Relaxed structures: TiSi2O6

In TiSi2O6, one Ti atom in 4 was replaced by V or Nb. All runs used one cell of 36 atoms, in which the atoms and the lattice relaxed.

V substituting for Ti in TiSi2O6 (C2), 1 in 4, spin-polarized, relaxed in PBEsol (GPAW):
36
Lattice="-2.1904 4.4181 -5.6509 -2.4123 4.301 5.6509 8.3037 4.3835 0.0203" pbc="T T T"
O 3.098 6.302 -4.458
Si -0.737 6.464 -3.745
Si 4.533 6.466 -3.701
O -0.191 5.004 -3.246
O 2.806 9.371 -3.228
O 4.397 7.422 -2.376
O -0.856 7.451 -2.439
Si 0.508 4.341 -1.919
Si 3.506 8.711 -1.903
O 1.486 5.421 -1.186
O 6.774 5.429 -1.168
O 4.491 9.787 -1.171
O -0.651 3.842 -0.874
O -2.93 8.181 -0.887
O 2.351 8.219 -0.851
O 4.671 3.841 -0.792
Ti -1.256 2.379 0
V 4.054 2.377 0.01
Ti -3.553 6.731 0
Ti 1.746 6.749 0.01
O 2.497 2.693 0.812
O 0.191 7.079 0.871
O 5.498 7.089 0.894
O 3.202 11.418 0.908
O 0 1.852 1.188
O -2.311 6.196 1.191
O 2.989 6.215 1.206
Si -0.867 6.403 1.923
Si 4.433 6.413 1.939
O -0.305 4.939 2.396
O 2.634 9.293 2.46
O -1.017 7.353 3.249
O 4.279 7.364 3.266
Si 0.408 4.288 3.721
Si 3.382 8.639 3.765
O 1.353 5.38 4.479

Nb substituting for Ti in TiSi2O6 (C2), 1 in 4, spin-polarized, relaxed in PBEsol (GPAW):
36
Lattice="-2.164 4.4292 -5.7392 -2.4364 4.2854 5.7392 8.4221 4.446 -0.0232" pbc="T T T"
O 3.26 6.494 -4.468
Si 4.718 6.629 -3.751
Si -0.766 6.428 -3.724
O 2.904 9.401 -3.283
O -0.215 4.984 -3.189
O -0.959 7.429 -2.44
O 4.582 7.54 -2.392
Si 0.55 4.309 -1.911
Si 3.589 8.762 -1.932
O 6.976 5.451 -1.258
O 1.533 5.386 -1.173
O 4.482 9.879 -1.148
O 4.834 3.882 -1.005
O -3.031 8.234 -0.958
O 2.419 8.186 -0.936
O -0.558 3.767 -0.837
Ti -1.216 2.304 0
Nb 4.087 2.457 -0.012
Ti 1.826 6.741 -0.012
Ti -3.59 6.8 0
O 5.627 7.031 0.814
O 0.298 7.066 0.913
O 3.333 11.594 0.935
O 2.49 2.645 0.982
O 3.11 6.218 1.15
O -2.264 6.318 1.125
O -0.014 1.761 1.235
Si -0.837 6.426 1.909
Si 4.554 6.422 1.888
O -0.388 4.916 2.369
O 2.829 9.429 2.417
O 4.428 7.435 3.166
O -0.978 7.352 3.26
Si 0.288 4.29 3.727
Si 3.547 8.705 3.701
O 1.221 5.418 4.445
